Relaxed structures: NbAu2Ag

Films of NbAu2Ag with (11-20) faces were cut to different thicknesses. Each has the bulk's composition, and bare surfaces. Indices refer to the conventional cell of the ordered crystal (R3m). The in-plane lattice was held at the bulk's, and all atoms relaxed.

NbAu2Ag (R3m), relaxed in PBEsol:
{"group": "R3m", "cell": {"a": 2.903, "c": 28.023}, "sites": [["Ag", "3a", 0, 0, 0.8331], ["Au", "3a", 0, 0, 0.2511], ["Au", "3a", 0, 0, 0.4155], ["Nb", "3a", 0, 0, 0]]}

The (11-20) surface of NbAu2Ag (R3m), 4.4 Å film, relaxed in r2SCAN:
12
Lattice="9.5955 0.0085 0 -0.8997 4.9963 0 0 0 15.9062" pbc="T T F"
Ag 4.502 1.665 6.544
Au 6.571 3.677 6.511
Au 1.498 4.636 6.501
Nb -0.46 2.601 6.702
Au 7.012 1.164 7.953
Au 2.023 2.128 7.953
Ag 4.026 4.17 7.953
Nb -0.876 4.886 7.953
Nb -0.46 2.601 9.205
Ag 4.502 1.665 9.362
Au 6.571 3.677 9.396
Au 1.498 4.636 9.405

The (11-20) surface of NbAu2Ag (R3m), 4.4 Å film, relaxed in PBEsol:
12
Lattice="9.4902 0.0062 0 -0.891 4.948 0 0 0 15.9062" pbc="T T F"
Au 6.497 3.65 6.533
Au 1.49 4.584 6.53
Ag 4.449 1.648 6.557
Nb -0.455 2.554 6.699
Au 6.921 1.163 7.953
Au 2.002 2.107 7.953
Ag 3.986 4.128 7.953
Nb -0.873 4.861 7.953
Nb -0.455 2.554 9.207
Ag 4.449 1.648 9.349
Au 6.497 3.65 9.373
Au 1.49 4.584 9.376

The (11-20) surface of NbAu2Ag (R3m), 5.8 Å film, relaxed in r2SCAN:
16
Lattice="9.5955 0.0085 0 -0.8997 4.9963 0 0 0 17.3593" pbc="T T F"
Ag 4.515 1.628 6.533
Au 6.571 3.702 6.597
Au 1.539 4.584 6.673
Nb 9.105 2.613 6.822
Au 6.962 1.193 7.733
Au 2.035 2.095 7.655
Ag 4.053 4.125 7.905
Nb -0.013 0.077 7.954
Nb -0.463 2.575 9.405
Ag 4.503 1.627 9.455
Au 6.512 3.691 9.626
Au 1.585 4.593 9.705
Nb 9.555 0.114 10.538
Au 1.989 2.086 10.686
Au 7.021 1.203 10.762
Ag 4.065 4.126 10.826

The (11-20) surface of NbAu2Ag (R3m), 5.8 Å film, relaxed in PBEsol:
16
Lattice="9.4902 0.0062 0 -0.891 4.948 0 0 0 17.3593" pbc="T T F"
Ag 4.458 1.619 6.562
Au 6.486 3.655 6.639
Au 1.524 4.542 6.673
Nb 9.013 2.574 6.816
Au 2.018 2.079 7.722
Au 6.886 1.179 7.763
Ag 4.003 4.095 7.916
Nb -0.008 0.07 7.96
Ag 4.448 1.621 9.444
Nb -0.453 2.544 9.4
Au 6.44 3.653 9.597
Au 1.573 4.553 9.637
Nb 9.458 0.1 10.543
Au 6.932 1.181 10.72
Au 1.97 2.068 10.686
Ag 4.012 4.093 10.798

The (11-20) surface of NbAu2Ag (R3m), 7.3 Å film, relaxed in r2SCAN:
20
Lattice="9.5955 0.0085 0 -0.8997 4.9963 0 0 0 18.8125" pbc="T T F"
Ag 4.515 1.649 6.549
Au 6.505 3.714 6.476
Au 1.597 4.601 6.512
Nb 9.084 2.803 6.716
Au 1.959 2.063 7.736
Au 7.051 1.218 7.762
Ag 4.045 4.142 7.92
Nb -0.879 4.911 7.937
Ag 4.468 1.641 9.406
Nb 9.157 2.438 9.406
Au 6.517 3.715 9.406
Au 1.568 4.538 9.406
Ag 4.045 4.142 10.893
Nb -0.879 4.911 10.875
Au 7.051 1.218 11.05
Au 1.959 2.063 11.076
Nb 9.084 2.803 12.096
Ag 4.515 1.649 12.263
Au 6.505 3.714 12.337
Au 1.597 4.601 12.301

The (11-20) surface of NbAu2Ag (R3m), 7.3 Å film, relaxed in PBEsol:
20
Lattice="9.4902 0.0062 0 -0.891 4.948 0 0 0 18.8125" pbc="T T F"
Au 6.442 3.673 6.547
Ag 4.456 1.634 6.581
Au 1.566 4.555 6.558
Nb 8.999 2.697 6.73
Au 6.945 1.208 7.824
Au 1.962 2.06 7.796
Ag 3.997 4.108 7.938
Nb -0.872 4.885 7.927
Ag 4.425 1.633 9.406
Nb -0.432 2.419 9.406
Au 6.458 3.693 9.406
Au 1.536 4.514 9.406
Ag 3.997 4.108 10.874
Nb -0.872 4.885 10.886
Au 6.945 1.208 10.988
Au 1.962 2.06 11.016
Nb 8.999 2.697 12.082
Ag 4.456 1.634 12.231
Au 6.442 3.673 12.266
Au 1.566 4.555 12.254

The (11-20) surface of NbAu2Ag (R3m), 8.7 Å film, relaxed in r2SCAN:
24
Lattice="9.5955 0.0085 0 -0.8997 4.9963 0 0 0 20.2656" pbc="T T F"
Ag 4.496 1.658 6.529
Au 6.56 3.679 6.58
Au 1.528 4.607 6.561
Nb 9.117 2.644 6.741
Au 6.992 1.182 7.756
Au 2.022 2.104 7.76
Nb 0.021 0.002 7.922
Ag 4.033 4.159 7.901
Nb 9.143 2.484 9.341
Ag 4.495 1.657 9.407
Au 6.555 3.788 9.481
Au 1.534 4.562 9.489
Au 7.005 1.29 10.784
Au 1.984 2.064 10.776
Ag 4.045 4.155 10.859
Nb 8.693 4.982 10.925
Nb -0.429 2.501 12.344
Ag 4.483 1.661 12.365
Au 6.542 3.68 12.51
Au 1.572 4.603 12.506
Nb 9.567 0.146 13.524
Au 7.01 1.181 13.686
Au 1.978 2.109 13.705
Ag 4.046 4.156 13.736

The (11-20) surface of NbAu2Ag (R3m), 8.7 Å film, relaxed in PBEsol:
24
Lattice="9.4902 0.0062 0 -0.891 4.948 0 0 0 20.2656" pbc="T T F"
Ag 4.442 1.639 6.576
Au 6.487 3.645 6.627
Au 1.512 4.559 6.601
Nb 9.023 2.579 6.755
Au 6.909 1.179 7.819
Au 1.999 2.087 7.816
Nb 0.019 0.007 7.94
Ag 3.991 4.119 7.922
Ag 4.444 1.644 9.417
Nb 9.043 2.474 9.365
Au 6.473 3.739 9.481
Au 1.528 4.528 9.484
Au 6.918 1.265 10.784
Au 1.973 2.054 10.781
Ag 3.999 4.118 10.849
Nb 8.597 4.948 10.901
Ag 4.437 1.645 12.344
Nb -0.427 2.481 12.326
Au 6.464 3.653 12.447
Au 1.554 4.561 12.45
Nb 9.468 0.105 13.51
Au 6.932 1.171 13.639
Au 1.958 2.085 13.665
Ag 3.997 4.113 13.689
